Relaxed structures: Cu2InGaO4

Biaxial strain was applied to Cu2InGaO4 in the (10-10) plane. Positive strain is tensile. The atoms and the rest of the lattice relaxed, so that the only stress is the imposed one.

Cu2InGaO4 (P-3m1), +0.8% biaxial strain in the (10-10) plane, relaxed in PBE:
{"group": "C2/m", "cell": {"a": 5.475, "b": 3.212, "c": 11.738, "beta": 90.17}, "sites": [["Cu", "4i", 0.1673, 0.5, 0.758], ["Ga", "2a", 0, 0, 0], ["In", "2c", 0, 0, 0.5], ["O", "4i", 0.1657, 0.5, 0.599], ["O", "4i", 0.1676, 0.5, 0.9172]]}

Cu2InGaO4 (P-3m1), +1.6% biaxial strain in the (10-10) plane, relaxed in PBE:
{"group": "C2/m", "cell": {"a": 5.433, "b": 3.237, "c": 11.831, "beta": 90.36}, "sites": [["Cu", "4i", 0.1681, 0.5, 0.758], ["Ga", "2a", 0, 0, 0], ["In", "2c", 0, 0, 0.5], ["O", "4i", 0.165, 0.5, 0.5992], ["O", "4i", 0.1686, 0.5, 0.9169]]}

Cu2InGaO4 (P-3m1), +2.4% biaxial strain in the (10-10) plane, relaxed in PBE:
{"group": "C2/m", "cell": {"a": 5.394, "b": 3.263, "c": 11.925, "beta": 90.58}, "sites": [["Cu", "4i", 0.1689, 0.5, 0.7579], ["Ga", "2a", 0, 0, 0], ["In", "2c", 0, 0, 0.5], ["O", "4i", 0.1644, 0.5, 0.5993], ["O", "4i", 0.1695, 0.5, 0.9166]]}

Cu2InGaO4 (P-3m1), +2.4% biaxial strain in the (10-10) plane, other dimensions held, relaxed in PBE:
{"group": "C2/m", "cell": {"a": 5.519, "b": 3.263, "c": 11.925, "beta": 90.0}, "sites": [["Cu", "4i", 0.1684, 0.5, 0.7577], ["Ga", "2a", 0, 0, 0], ["In", "2c", 0, 0, 0.5], ["O", "4i", 0.165, 0.5, 0.5986], ["O", "4i", 0.1695, 0.5, 0.9169]]}
